Computed properties of Cs2Br2Cl3F (P3m1)

This crystal was built from CsIF2 (P63/mmc) by replacing I by Br, then replacing 75% of the F by Cl in an ordered pattern.

VASP relaxed the cell in HSE06, with PBE PAW potentials (F, Cl, Br, Cs_sv), a 520 eV cutoff, Gaussian smearing of 0.02 eV, 25% exact exchange screened at 0.2 1/Å, and energies, forces and stresses corrected to twice the k-points along each axis by r2SCAN's change. A copy was also relaxed with r2SCAN (VASP) and the machine-learned potential SevenNet-l3i5+D3(BJ).

Computing times, on virtual CPUs of a shared Intel Xeon server
Method | k-points | One run
HSE06 (VASP) | 5×5×2 | 12 min on 16 CPUs
r2SCAN (VASP) | 6×6×2 | 2.9 min on 4 CPUs
SCAN+rVV10 (VASP) | 6×6×2 | 7.6 min on 2 CPUs
r2SCAN+D4 (VASP) | 6×6×2 | 9.9 min on 2 CPUs
DD-PBE0 (VASP) | 4×4×1 | 2.5 min on 4 CPUs
HSE06+BSE (VASP) | 6×6×2 | 32 min on 16 CPUs
SevenNet-l3i5+D3(BJ) | n/a | under 1 s on 1 CPU
One run is the wall time to compute the 8-atom cell from scratch, at fixed geometry with those k-points, plus any analysis of its bands, orbitals and charges, which differs between methods. One run of DD-PBE0 (VASP) leaves out the run for its permittivity. Semilocal runs correct the energies, forces and stresses of HSE06 (VASP) for a coarse k-mesh, and a single run's time leaves them out. The time of a method with +BSE in its name includes its semilocal bands and screening, but not the run whose gap it borrows.

The formation energy's elemental references include the Br2 molecule. The HSE06 k-mesh is coarse, which can put its gap about 0.05 eV off.

The crystal is trigonal, P3m1 (No. 156), with a = 5.421 Å, c = 14.489 Å. Its sites are Cl 1b (1/3, 2/3, 0.0935), 1c (2/3, 1/3, 0.8826), 1b (1/3, 2/3, 0.4229); F 1c (2/3, 1/3, 0.5833); Br 1b (1/3, 2/3, 0.2617), 1c (2/3, 1/3, 0.7211); Cs 1a (0, 0, 0.9990), 1a (0, 0, 0.5360).

Property | Method and value
Band gap (eV) | HSE06 gives 4.03, r2SCAN gives 2.88
Formation energy (eV/atom) | HSE06 gives −1.298, r2SCAN gives −1.410, SevenNet-l3i5+D3(BJ) gives −1.398
Volume per atom (Å³) | HSE06 gives 46.10, r2SCAN gives 45.26, SevenNet-l3i5+D3(BJ) gives 42.55
Harmonic-mean electron mass (m_e) | r2SCAN gives 1.314

In HSE06 the gap is direct; the valence edge is mainly Br p and Cl p; the conduction edge is mainly Br p and Cl p. The hybrid DD-PBE0 in the program VASP disagrees on the band gap, giving 6.41 eV. Excitons were added by the Bethe-Salpeter equation (HSE06+BSE, in VASP), on PBEsol bands moved rigidly to the gap of HSE06. In tests, such excitons' binding energies lay up to 35% above those of published calculations. The ions are held still. In a polar crystal their screening weakens the real binding, at times severalfold if it is well under 1 eV. In HSE06+BSE, the lowest direct exciton's binding energy is 3.25 eV. The binding energy counts from the smallest direct gap, and that exciton is dark or weak.

At 0 K, SevenNet-l3i5+D3(BJ) finds a vibration that is very soft or unstable. Its HSE06 energy of mixing from CsBrF2 and CsBrCl2 in the P63/mmc structure is +13 meV/atom.